Crystal record: BaBe2CdB2O6F2 (P-3)

BaBe2CdB2O6F2 was derived from BaBe2ZnB2O6F2 (P-3) by replacing Zn by Cd.

How was it computed?
We optimised the atoms and lattice with plane-wave HSE06 in VASP, keeping the symmetry. We then ran the hybrid DD-r2SCANH (VASP) on the result. For comparison we relaxed it with r2SCAN (VASP) and the machine-learned potential PET-OMat-S.

Computing times, on virtual CPUs of a shared Intel Xeon server
Method | k-points | One run
HSE06 (VASP) | 4×4×2 | not given
r2SCAN (VASP) | 7×7×4 | not given
MN15-L (VASP) | 7×7×4 | not given
TASK (GPAW) | 7×7×4 | 3.3 min on 6 CPUs
DD-r2SCANH (VASP) | 4×4×2 | not given
HSE06+BSE (VASP) | 5×5×3 | not given
PET-OMat-S | n/a | under 1 s on 1 CPU
One run is the wall time to compute the 14-atom cell from scratch, at fixed geometry with those k-points, plus any analysis of its bands, orbitals and charges, which differs between methods. One run of DD-r2SCANH (VASP) leaves out the run for its permittivity. Semilocal runs correct the energies, forces and stresses of HSE06 (VASP) for a coarse k-mesh, and a single run's time leaves them out. The time of a method with +BSE in its name includes its semilocal bands and screening, but not the run whose gap it borrows.

DD-r2SCANH is a dielectric-dependent global hybrid on r2SCAN, whose share of exact exchange is 1/ε∞. By the cell's electronic permittivity in PBEsol, 1/ε∞ is 32.6%. The HSE06 k-mesh is coarse, which can put its gap about 0.05 eV off.

Where are the atoms?
data_BaBe2CdB2O6F2
_symmetry_space_group_name_H-M 'P-3'
_symmetry_Int_Tables_number 147
_cell_length_a 4.676
_cell_length_b 4.676
_cell_length_c 8.03
_cell_angle_alpha 90
_cell_angle_beta 90
_cell_angle_gamma 120
loop_
_atom_site_label
_atom_site_fract_x
_atom_site_fract_y
_atom_site_fract_z
Be1 0.3333 0.6667 0.2614
B1 0.6667 0.3333 0.3114
O1 0.6351 0.0248 0.3123
F1 0.3333 0.6667 0.0597
Cd1 0 0 0.5
Ba1 0 0 0

Ba has 6 F at 2.74 Å; Be has 1 F at 1.62 and 3 O at 1.61 Å; Cd has 6 O at 2.32 Å.

What is known of its stability?
At 0 K, PET-OMat-S finds no imaginary vibration in a supercell of 56 atoms.

What does the calculation predict?
Property | Method and value
Band gap (eV) | HSE06 gives 6.21, r2SCAN gives 5.09, DD-r2SCANH gives 8.08
Formation energy (eV/atom) | HSE06 gives −2.821, r2SCAN gives −2.944
Volume per atom (Å³) | HSE06 gives 10.86, r2SCAN gives 10.75, PET-OMat-S gives 11.28
Bulk modulus (GPa) | PET-OMat-S gives 83
Harmonic-mean electron mass (m_e) | r2SCAN gives 0.644

In HSE06 the gap is indirect; the valence edge is mainly O p; the conduction edge is mainly Cd s and O s. Excitons were added by the Bethe-Salpeter equation (HSE06+BSE, in VASP), on r2SCAN bands moved rigidly to the gap of HSE06. In tests, such excitons' binding energies lay 10 to 90% above those of published calculations. The ions are held still. In a polar crystal their screening weakens the real binding, at times severalfold if it is well under 1 eV. The equation's k-mesh and limited bands can put its refractive index 5% off, or 10% near the absorption edge. HSE06's gap is often 1 to 3 eV too narrow in a wide-gap crystal, and about 1 eV in a thin film, which puts the excitons too low by as much, and an index up to 15% too high. In HSE06+BSE, the lowest direct exciton's binding energy is 1.18 eV and the mean refractive index at 589 nm is 1.73. The binding energy counts from the smallest direct gap, and that exciton is dark or weak.